Relaxed structures: Mo2Rh3

Hydrostatic pressure was applied to Mo2Rh3. The atoms and the lattice relaxed at each pressure.

Mo2Rh3 (P-3m1), unstable to distortion according to a learned potential, relaxed in PBEsol (VASP):
{"group": "P-3m1", "cell": {"a": 2.714, "c": 22.486}, "sites": [["Mo", "2d", "1/3", "2/3", 0.4455], ["Mo", "2d", "1/3", "2/3", 0.6635], ["Rh", "2d", "1/3", "2/3", 0.0478], ["Rh", "2d", "1/3", "2/3", 0.2418], ["Rh", "2d", "1/3", "2/3", 0.8562]]}

Mo2Rh3 (P-3m1), at 5 GPa, relaxed in PBEsol (VASP):
{"group": "P-3m1", "cell": {"a": 2.699, "c": 22.35}, "sites": [["Mo", "2d", "1/3", "2/3", 0.4456], ["Mo", "2d", "1/3", "2/3", 0.6632], ["Rh", "2d", "1/3", "2/3", 0.0479], ["Rh", "2d", "1/3", "2/3", 0.2418], ["Rh", "2d", "1/3", "2/3", 0.8561]]}

Mo2Rh3 (P-3m1), at 10 GPa, relaxed in PBEsol (VASP):
{"group": "P-3m1", "cell": {"a": 2.684, "c": 22.224}, "sites": [["Mo", "2d", "1/3", "2/3", 0.4457], ["Mo", "2d", "1/3", "2/3", 0.6629], ["Rh", "2d", "1/3", "2/3", 0.0479], ["Rh", "2d", "1/3", "2/3", 0.2418], ["Rh", "2d", "1/3", "2/3", 0.856]]}

Mo2Rh3 (P-3m1), at 15 GPa, relaxed in PBEsol (VASP):
{"group": "P-3m1", "cell": {"a": 2.671, "c": 22.109}, "sites": [["Mo", "2d", "1/3", "2/3", 0.4458], ["Mo", "2d", "1/3", "2/3", 0.6626], ["Rh", "2d", "1/3", "2/3", 0.048], ["Rh", "2d", "1/3", "2/3", 0.2419], ["Rh", "2d", "1/3", "2/3", 0.8559]]}

Mo2Rh3 (P-3m1), at 20 GPa, relaxed in PBEsol (VASP):
{"group": "P-3m1", "cell": {"a": 2.659, "c": 22.001}, "sites": [["Mo", "2d", "1/3", "2/3", 0.4459], ["Mo", "2d", "1/3", "2/3", 0.6623], ["Rh", "2d", "1/3", "2/3", 0.048], ["Rh", "2d", "1/3", "2/3", 0.242], ["Rh", "2d", "1/3", "2/3", 0.8558]]}
